Ag2CdGeS3Te (Pm)

Ag2CdGeS3Te was built from Cu2CdGeS3Te (Cm) by replacing Cu by Ag, then rearranging the Ag and Cd atoms into a pattern of space group Pm.

The geometry is from HSE06 (VASP, 500 eV cutoff) under symmetry constraints. Values from r2SCAN (VASP) follow a separate relaxation.

Computing times, on virtual CPUs of a shared Intel Xeon server
Method | k-points | One run
HSE06 (VASP) | 2×2×2 | 12 min on 16 CPUs
r2SCAN (VASP) | 4×4×4 | 3.3 min on 16 CPUs
One run is the wall time to compute the 16-atom cell from scratch, at fixed geometry with those k-points, plus any analysis of its bands, orbitals and charges, which differs between methods. Semilocal runs correct the energies, forces and stresses of HSE06 (VASP) for a coarse k-mesh, and a single run's time leaves them out.

Spin-orbit coupling is left out of the properties listed below, though the crystal holds Te. The formation energy's elemental references include the S8 molecule. The HSE06 k-mesh is coarse, which can put its gap about 0.1 eV off.

Property | Method and value
Band gap (eV) | HSE06 gives 1.08, r2SCAN gives 0.41
Formation energy (eV/atom) | HSE06 gives −0.367, r2SCAN gives −0.360
Volume per atom (Å³) | HSE06 gives 25.41, r2SCAN gives 25.10
Harmonic-mean electron mass (m_e) | r2SCAN gives 0.126

In HSE06 the valence edge is mainly Te p, Ag d and S p. vdW-DF2 typically makes a semiconductor's gap 1.0 eV too narrow. VdW-DF2 in the program VASP disagrees on the band gap, giving 0.00 eV. PBEsol in the program GPAW disagrees on the band gap, giving 0.00 eV.

At 0 K, the machine-learned potential PET-OMAD-S finds it unstable, with imaginary vibration at the zone centre (down to 30i cm⁻¹). In HSE06 another ordering, of space group Pc, lies 3 meV/atom lower.

data_Ag2CdGeS3Te
_symmetry_space_group_name_H-M 'Pm'
_symmetry_Int_Tables_number 6
_cell_length_a 6.983
_cell_length_b 8.444
_cell_length_c 7.179
_cell_angle_alpha 90
_cell_angle_beta 106.2
_cell_angle_gamma 90
loop_
_atom_site_label
_atom_site_fract_x
_atom_site_fract_y
_atom_site_fract_z
S1 0.1702 0 0.8718
S2 0.6613 0.5 0.3598
S3 0.1215 0.2805 0.365
S4 0.6204 0.2175 0.8648
Ag1 0.5023 0.2755 0.4969
Cd1 0.9978 0.2337 0.9995
Ge1 0.511 0 0.9838
Ge2 0.9868 0.5 0.4507
Ag2 0.0264 0 0.495
Ag3 0.5382 0.5 0.9929
Te1 0.6144 0 0.3506
Te2 0.1235 0.5 0.8283